Relaxed structures: Ti4AlN3

The amount of In in Ti4AlN3 was varied, by putting it in place of one Al atom in cells of 64 and 32 atoms. In each cell the atoms and the lattice relaxed.

Ti4AlN3 (P63/mmc), relaxed in SOGGA (VASP):
{"group": "P6_3/mmc", "cell": {"a": 2.958, "c": 23.228}, "sites": [["Al", "2c", "1/3", "2/3", 0.25], ["N", "2a", 0, 0, 0], ["N", "4f", "1/3", "2/3", 0.6054], ["Ti", "4e", 0, 0, 0.1539], ["Ti", "4f", "1/3", "2/3", 0.0537]]}

Ti4AlN3 (P63/mmc), relaxed in r2SCAN+D3(BJ)-ATM (our DFT code):
{"group": "P6_3/mmc", "cell": {"a": 2.973, "c": 23.328}, "sites": [["Al", "2c", "1/3", "2/3", 0.25], ["N", "2a", 0, 0, 0], ["N", "4f", "1/3", "2/3", 0.6053], ["Ti", "4e", 0, 0, 0.1545], ["Ti", "4f", "1/3", "2/3", 0.0538]]}

Ti4AlN3 (P63/mmc), relaxed in LC-ωPBE (our DFT code):
{"group": "P6_3/mmc", "cell": {"a": 2.939, "c": 23.006}, "sites": [["Al", "2c", "1/3", "2/3", 0.25], ["N", "2a", 0, 0, 0], ["N", "4f", "1/3", "2/3", 0.605], ["Ti", "4e", 0, 0, 0.156], ["Ti", "4f", "1/3", "2/3", 0.0551]]}

In substituting for Al in Ti4AlN3 (P63/mmc), 12.5% In, relaxed in r2SCAN (our DFT code):
{"group": "P-6m2", "cell": {"a": 5.968, "c": 23.482}, "sites": [["Al", "1f", "2/3", "1/3", 0.5], ["Al", "3j", 0.5008, 0.0017, 0], ["Al", "3k", 0.1667, 0.3334, 0.5], ["In", "1a", 0, 0, 0], ["N", "2g", 0, 0, 0.3559], ["N", "2h", "1/3", "2/3", 0.2511], ["N", "2i", "2/3", "1/3", 0.1463], ["N", "6n", 0, 0.5, 0.3559], ["N", "6n", 0.1669, 0.3338, 0.1459], ["N", "6n", 0.3332, 0.1666, 0.251], ["Ti", "2g", 0, 0, 0.1972], ["Ti", "2h", "1/3", "2/3", 0.0965], ["Ti", "2h", "1/3", "2/3", 0.4049], ["Ti", "2i", "2/3", "1/3", 0.3047], ["Ti", "6n", 0.0007, 0.5004, 0.1973], ["Ti", "6n", 0.1666, 0.3333, 0.3048], ["Ti", "6n", 0.3333, 0.1667, 0.4049], ["Ti", "6n", 0.3355, 0.1678, 0.0975]]}

In substituting for Al in Ti4AlN3 (P63/mmc), 12.5% In, relaxed in PBEsol (our DFT code):
{"group": "P-6m2", "cell": {"a": 5.933, "c": 23.337}, "sites": [["Al", "1f", "2/3", "1/3", 0.5], ["Al", "3j", 0.5005, 0.0011, 0], ["Al", "3k", 0.1667, 0.3334, 0.5], ["In", "1a", 0, 0, 0], ["N", "2g", 0, 0, 0.3561], ["N", "2h", "1/3", "2/3", 0.2511], ["N", "2i", "2/3", "1/3", 0.146], ["N", "6n", 0, 0.5, 0.3561], ["N", "6n", 0.1669, 0.3338, 0.1457], ["N", "6n", 0.3332, 0.1666, 0.251], ["Ti", "2g", 0, 0, 0.1973], ["Ti", "2h", "1/3", "2/3", 0.0969], ["Ti", "2h", "1/3", "2/3", 0.4045], ["Ti", "2i", "2/3", "1/3", 0.3046], ["Ti", "6n", 0.0007, 0.5003, 0.1974], ["Ti", "6n", 0.1667, 0.3333, 0.3046], ["Ti", "6n", 0.3333, 0.1667, 0.4045], ["Ti", "6n", 0.3353, 0.1676, 0.0978]]}

In substituting for Al in Ti4AlN3 (P63/mmc), 12.5% In, relaxed in SOGGA (VASP):
{"group": "P-6m2", "cell": {"a": 5.921, "c": 23.317}, "sites": [["Al", "1f", "2/3", "1/3", 0.5], ["Al", "3j", 0.5006, 0.0011, 0], ["Al", "3k", 0.1667, 0.3334, 0.5], ["In", "1a", 0, 0, 0], ["N", "2g", 0, 0, 0.356], ["N", "2h", "1/3", "2/3", 0.251], ["N", "2i", "2/3", "1/3", 0.146], ["N", "6n", 0, 0.5, 0.356], ["N", "6n", 0.1669, 0.3338, 0.1457], ["N", "6n", 0.3332, 0.1666, 0.2509], ["Ti", "2g", 0, 0, 0.1972], ["Ti", "2h", "1/3", "2/3", 0.0969], ["Ti", "2h", "1/3", "2/3", 0.4045], ["Ti", "2i", "2/3", "1/3", 0.3046], ["Ti", "6n", 0.0007, 0.5003, 0.1973], ["Ti", "6n", 0.1667, 0.3333, 0.3046], ["Ti", "6n", 0.3333, 0.1667, 0.4045], ["Ti", "6n", 0.3352, 0.1676, 0.0978]]}

In substituting for Al in Ti4AlN3 (P63/mmc), 12.5% In, relaxed in r2SCAN+D3(BJ)-ATM (our DFT code):
{"group": "P-6m2", "cell": {"a": 5.952, "c": 23.413}, "sites": [["Al", "1f", "2/3", "1/3", 0.5], ["Al", "3j", 0.5009, 0.0017, 0], ["Al", "3k", 0.1667, 0.3334, 0.5], ["In", "1a", 0, 0, 0], ["N", "2g", 0, 0, 0.356], ["N", "2h", "1/3", "2/3", 0.2511], ["N", "2i", "2/3", "1/3", 0.1462], ["N", "6n", 0, 0.5, 0.356], ["N", "6n", 0.1669, 0.3338, 0.1459], ["N", "6n", 0.3332, 0.1666, 0.251], ["Ti", "2g", 0, 0, 0.1972], ["Ti", "2h", "1/3", "2/3", 0.0963], ["Ti", "2h", "1/3", "2/3", 0.4051], ["Ti", "2i", "2/3", "1/3", 0.3048], ["Ti", "6n", 0.0007, 0.5004, 0.1973], ["Ti", "6n", 0.1666, 0.3333, 0.3048], ["Ti", "6n", 0.3333, 0.1667, 0.4051], ["Ti", "6n", 0.3355, 0.1678, 0.0974]]}

In substituting for Al in Ti4AlN3 (P63/mmc), 12.5% In, relaxed in HSE06 (our DFT code):
{"group": "P-6m2", "cell": {"a": 5.936, "c": 23.355}, "sites": [["Al", "1f", "2/3", "1/3", 0.5], ["Al", "3j", 0.5007, 0.0015, 0], ["Al", "3k", 0.1667, 0.3334, 0.5], ["In", "1a", 0, 0, 0], ["N", "2g", 0, 0, 0.3558], ["N", "2h", "1/3", "2/3", 0.2512], ["N", "2i", "2/3", "1/3", 0.1464], ["N", "6n", 0.1669, 0.3338, 0.1461], ["N", "6n", 0.3332, 0.1666, 0.2511], ["N", "6n", 0.5, 0, 0.3558], ["Ti", "2g", 0, 0, 0.1971], ["Ti", "2h", "1/3", "2/3", 0.0967], ["Ti", "2h", "1/3", "2/3", 0.4049], ["Ti", "2i", "2/3", "1/3", 0.305], ["Ti", "6n", 0.0008, 0.5004, 0.1971], ["Ti", "6n", 0.1666, 0.3333, 0.305], ["Ti", "6n", 0.3333, 0.1667, 0.4049], ["Ti", "6n", 0.3354, 0.1677, 0.0977]]}

In substituting for Al in Ti4AlN3 (P63/mmc), 12.5% In, relaxed in LC-ωPBE (our DFT code):
{"group": "P-6m2", "cell": {"a": 5.886, "c": 23.084}, "sites": [["Al", "1f", "2/3", "1/3", 0.5], ["Al", "3j", 0.5014, 0.0028, 0], ["Al", "3k", 0.1667, 0.3333, 0.5], ["In", "1a", 0, 0, 0], ["N", "2g", 0, 0, 0.3557], ["N", "2h", "1/3", "2/3", 0.2515], ["N", "2i", "2/3", "1/3", 0.1467], ["N", "6n", 0.167, 0.334, 0.1465], ["N", "6n", 0.3331, 0.1666, 0.2514], ["N", "6n", 0.5, 0, 0.3557], ["Ti", "2g", 0, 0, 0.1961], ["Ti", "2h", "1/3", "2/3", 0.0951], ["Ti", "2h", "1/3", "2/3", 0.4064], ["Ti", "2i", "2/3", "1/3", 0.3061], ["Ti", "6n", 0.0008, 0.5004, 0.1963], ["Ti", "6n", 0.1666, 0.3332, 0.3061], ["Ti", "6n", 0.3333, 0.1667, 0.4064], ["Ti", "6n", 0.3353, 0.1676, 0.0962]]}

In substituting for Al in Ti4AlN3 (P63/mmc), 25% In, relaxed in r2SCAN (our DFT code):
{"group": "P-6m2", "cell": {"a": 2.989, "c": 47.09}, "sites": [["Al", "1b", 0, 0, 0.5], ["Al", "2h", "1/3", "2/3", 0.2519], ["In", "1a", 0, 0, 0], ["N", "2g", 0, 0, 0.1801], ["N", "2g", 0, 0, 0.3237], ["N", "2h", "1/3", "2/3", 0.0754], ["N", "2h", "1/3", "2/3", 0.4282], ["N", "2i", "2/3", "1/3", 0.1279], ["N", "2i", "2/3", "1/3", 0.3759], ["Ti", "2g", 0, 0, 0.101], ["Ti", "2g", 0, 0, 0.4027], ["Ti", "2h", "1/3", "2/3", 0.1546], ["Ti", "2h", "1/3", "2/3", 0.3492], ["Ti", "2i", "2/3", "1/3", 0.0514], ["Ti", "2i", "2/3", "1/3", 0.2045], ["Ti", "2i", "2/3", "1/3", 0.2993], ["Ti", "2i", "2/3", "1/3", 0.4526]]}

In substituting for Al in Ti4AlN3 (P63/mmc), 25% In, relaxed in PBEsol (our DFT code):
{"group": "P-6m2", "cell": {"a": 2.972, "c": 46.769}, "sites": [["Al", "1b", 0, 0, 0.5], ["Al", "2h", "1/3", "2/3", 0.2518], ["In", "1a", 0, 0, 0], ["N", "2g", 0, 0, 0.1801], ["N", "2g", 0, 0, 0.3235], ["N", "2h", "1/3", "2/3", 0.0752], ["N", "2h", "1/3", "2/3", 0.4283], ["N", "2i", "2/3", "1/3", 0.1278], ["N", "2i", "2/3", "1/3", 0.3759], ["Ti", "2g", 0, 0, 0.101], ["Ti", "2g", 0, 0, 0.4026], ["Ti", "2h", "1/3", "2/3", 0.1544], ["Ti", "2h", "1/3", "2/3", 0.3492], ["Ti", "2i", "2/3", "1/3", 0.0515], ["Ti", "2i", "2/3", "1/3", 0.2043], ["Ti", "2i", "2/3", "1/3", 0.2994], ["Ti", "2i", "2/3", "1/3", 0.4524]]}

In substituting for Al in Ti4AlN3 (P63/mmc), 25% In, relaxed in SOGGA (VASP):
{"group": "P-6m2", "cell": {"a": 2.966, "c": 46.731}, "sites": [["Al", "1b", 0, 0, 0.5], ["Al", "2h", "1/3", "2/3", 0.2517], ["In", "1a", 0, 0, 0], ["N", "2g", 0, 0, 0.18], ["N", "2g", 0, 0, 0.3235], ["N", "2h", "1/3", "2/3", 0.0751], ["N", "2h", "1/3", "2/3", 0.4282], ["N", "2i", "2/3", "1/3", 0.1277], ["N", "2i", "2/3", "1/3", 0.3759], ["Ti", "2g", 0, 0, 0.1009], ["Ti", "2g", 0, 0, 0.4026], ["Ti", "2h", "1/3", "2/3", 0.1543], ["Ti", "2h", "1/3", "2/3", 0.3491], ["Ti", "2i", "2/3", "1/3", 0.0514], ["Ti", "2i", "2/3", "1/3", 0.2042], ["Ti", "2i", "2/3", "1/3", 0.2994], ["Ti", "2i", "2/3", "1/3", 0.4523]]}

In substituting for Al in Ti4AlN3 (P63/mmc), 25% In, relaxed in r2SCAN+D3(BJ)-ATM (our DFT code):
{"group": "P-6m2", "cell": {"a": 2.981, "c": 46.942}, "sites": [["Al", "1b", 0, 0, 0.5], ["Al", "2h", "1/3", "2/3", 0.2519], ["In", "1a", 0, 0, 0], ["N", "2g", 0, 0, 0.1801], ["N", "2g", 0, 0, 0.3237], ["N", "2h", "1/3", "2/3", 0.0753], ["N", "2h", "1/3", "2/3", 0.4282], ["N", "2i", "2/3", "1/3", 0.1279], ["N", "2i", "2/3", "1/3", 0.3759], ["Ti", "2g", 0, 0, 0.101], ["Ti", "2g", 0, 0, 0.4027], ["Ti", "2h", "1/3", "2/3", 0.1546], ["Ti", "2h", "1/3", "2/3", 0.3492], ["Ti", "2i", "2/3", "1/3", 0.0514], ["Ti", "2i", "2/3", "1/3", 0.2046], ["Ti", "2i", "2/3", "1/3", 0.2992], ["Ti", "2i", "2/3", "1/3", 0.4527]]}

In substituting for Al in Ti4AlN3 (P63/mmc), 25% In, relaxed in HSE06 (our DFT code):
{"group": "P-6m2", "cell": {"a": 2.974, "c": 46.798}, "sites": [["Al", "1b", 0, 0, 0.5], ["Al", "2h", "1/3", "2/3", 0.252], ["In", "1a", 0, 0, 0], ["N", "2g", 0, 0, 0.1802], ["N", "2g", 0, 0, 0.3238], ["N", "2h", "1/3", "2/3", 0.0756], ["N", "2h", "1/3", "2/3", 0.4282], ["N", "2i", "2/3", "1/3", 0.128], ["N", "2i", "2/3", "1/3", 0.376], ["Ti", "2g", 0, 0, 0.1011], ["Ti", "2g", 0, 0, 0.4028], ["Ti", "2h", "1/3", "2/3", 0.1548], ["Ti", "2h", "1/3", "2/3", 0.3491], ["Ti", "2i", "2/3", "1/3", 0.0516], ["Ti", "2i", "2/3", "1/3", 0.2046], ["Ti", "2i", "2/3", "1/3", 0.2994], ["Ti", "2i", "2/3", "1/3", 0.4526]]}

In substituting for Al in Ti4AlN3 (P63/mmc), 25% In, relaxed in LC-ωPBE (our DFT code):
{"group": "P-6m2", "cell": {"a": 2.948, "c": 46.281}, "sites": [["Al", "1b", 0, 0, 0.5], ["Al", "2h", "1/3", "2/3", 0.2521], ["In", "1a", 0, 0, 0], ["N", "2g", 0, 0, 0.18], ["N", "2g", 0, 0, 0.3241], ["N", "2h", "1/3", "2/3", 0.0759], ["N", "2h", "1/3", "2/3", 0.4282], ["N", "2i", "2/3", "1/3", 0.1283], ["N", "2i", "2/3", "1/3", 0.3762], ["Ti", "2g", 0, 0, 0.1007], ["Ti", "2g", 0, 0, 0.4035], ["Ti", "2h", "1/3", "2/3", 0.1554], ["Ti", "2h", "1/3", "2/3", 0.3487], ["Ti", "2i", "2/3", "1/3", 0.0508], ["Ti", "2i", "2/3", "1/3", 0.2054], ["Ti", "2i", "2/3", "1/3", 0.2986], ["Ti", "2i", "2/3", "1/3", 0.4533]]}
